Relaxed structures: MoCrC2Se2

In MoCrC2Se2, every Cr atom was replaced by Te or Re. Each began in the structure of MoCrC2Se2, and the atoms and the lattice relaxed within its symmetry.

MoReC2Se2 (P2/m), held on the lattice of MoCrC2Se2, relaxed in LDA (GPAW):
{"group": "P2/m", "cell": {"a": 4.979, "b": 3.018, "c": 5.777, "beta": 105.75}, "sites": [["C", "2m", 0.2637, 0, 0.314], ["Mo", "1h", 0.5, 0.5, 0.5], ["Re", "1a", 0, 0, 0], ["Se", "2n", 0.2809, 0.5, 0.8288]]}
